Relaxed structures: NbW2S5Se

A uniaxial stress strained a sheet of NbW2S5Se along a shortest lattice vector. Positive strain is tensile. The atoms and the rest of the lattice relaxed, so that the only stress is the imposed one.

A sheet of NbW2S5Se, -3% uniaxial strain along a shortest lattice vector, relaxed in PBE (GPAW):
9
Lattice="-1.5874 -8.566 0 3.1748 0 0 0 0 16.2952" pbc="T T F"
Se 1.587 -0.984 6.485
S 1.587 -6.595 6.646
S 0 -3.84 6.665
Nb 0 -7.574 8.221
W 1.587 -4.758 8.23
W 0 -1.973 8.203
S 1.587 -0.995 9.724
S 1.587 -6.61 9.805
S 0 -3.814 9.785

A sheet of NbW2S5Se, -1.5% uniaxial strain along a shortest lattice vector, relaxed in PBE (GPAW):
9
Lattice="-1.6119 -8.5388 0 3.2239 0 0 0 0 16.2952" pbc="T T F"
Se 1.612 -0.985 6.49
S 1.612 -6.575 6.654
S 0 -3.83 6.673
Nb 0 -7.545 8.221
W 1.612 -4.739 8.23
W 0 -1.961 8.203
S 1.612 -0.995 9.717
S 1.612 -6.591 9.797
S 0 -3.803 9.778

A sheet of NbW2S5Se, +1.5% uniaxial strain along a shortest lattice vector, relaxed in PBE (GPAW):
9
Lattice="-1.661 -8.477 0 3.3221 0 0 0 0 16.2952" pbc="T T F"
Se 1.661 -0.984 6.502
S 1.661 -6.531 6.668
S 0 -3.807 6.688
Nb 0 -7.482 8.221
W 1.661 -4.694 8.231
W 0 -1.938 8.203
S 1.661 -0.993 9.703
S 1.661 -6.547 9.783
S 0 -3.78 9.765

A sheet of NbW2S5Se, +3% uniaxial strain along a shortest lattice vector, relaxed in PBE (GPAW):
9
Lattice="-1.6856 -8.4418 0 3.3712 0 0 0 0 16.2952" pbc="T T F"
Se 1.686 -0.983 6.507
S 1.686 -6.505 6.674
S 0 -3.794 6.695
Nb 0 -7.446 8.22
W 1.686 -4.67 8.231
W 0 -1.926 8.203
S 1.686 -0.991 9.697
S 1.686 -6.522 9.777
S 0 -3.766 9.759

A sheet of NbW2S5Se, +3% uniaxial strain along a shortest lattice vector, other dimensions held, relaxed in PBE (GPAW):
9
Lattice="-1.6856 -8.5087 0 3.3712 0 0 0 0 16.2952" pbc="T T F"
Se 1.686 -0.991 6.513
S 1.686 -6.554 6.678
S 0 -3.823 6.699
Nb 0 -7.505 8.221
W 1.686 -4.71 8.231
W 0 -1.946 8.204
S 1.686 -0.998 9.691
S 1.686 -6.57 9.774
S 0 -3.796 9.755
